Relaxed structures: CdHgTe2

In CdHgTe2, every Cd atom was replaced by Mg, Zn or Pb. Each began in the structure of CdHgTe2, and the atoms and the lattice relaxed within its symmetry.

CdHgTe2 (P4/mmm), unstable to distortion according to a learned potential, relaxed in r2SCAN+rVV10 (VASP):
{"group": "P4/mmm", "cell": {"a": 4.281, "c": 6.071}, "sites": [["Cd", "1d", 0.5, 0.5, 0.5], ["Hg", "1a", 0, 0, 0], ["Te", "1b", 0, 0, 0.5], ["Te", "1c", 0.5, 0.5, 0]]}

MgHgTe2 (P4/mmm), unstable to distortion according to a learned potential, relaxed in PBEsol (VASP):
{"group": "P4/mmm", "cell": {"a": 4.217, "c": 5.997}, "sites": [["Hg", "1a", 0, 0, 0], ["Mg", "1d", 0.5, 0.5, 0.5], ["Te", "1b", 0, 0, 0.5], ["Te", "1c", 0.5, 0.5, 0]]}

ZnHgTe2 (P4/mmm), unstable to distortion according to a learned potential, relaxed in PBEsol (VASP):
{"group": "P4/mmm", "cell": {"a": 4.145, "c": 5.845}, "sites": [["Hg", "1a", 0, 0, 0], ["Te", "1b", 0, 0, 0.5], ["Te", "1c", 0.5, 0.5, 0], ["Zn", "1d", 0.5, 0.5, 0.5]]}

PbHgTe2 (P4/mmm), unstable to distortion according to a learned potential, relaxed in r2SCAN+rVV10 (VASP):
{"group": "P4/mmm", "cell": {"a": 4.447, "c": 6.298}, "sites": [["Hg", "1a", 0, 0, 0], ["Pb", "1d", 0.5, 0.5, 0.5], ["Te", "1b", 0, 0, 0.5], ["Te", "1c", 0.5, 0.5, 0]]}

PbHgTe2 (P4/mmm), held on the lattice of CdHgTe2, relaxed in PBEsol (VASP):
{"group": "P4/mmm", "cell": {"a": 4.248, "c": 6.006}, "sites": [["Hg", "1a", 0, 0, 0], ["Pb", "1d", 0.5, 0.5, 0.5], ["Te", "1b", 0, 0, 0.5], ["Te", "1c", 0.5, 0.5, 0]]}
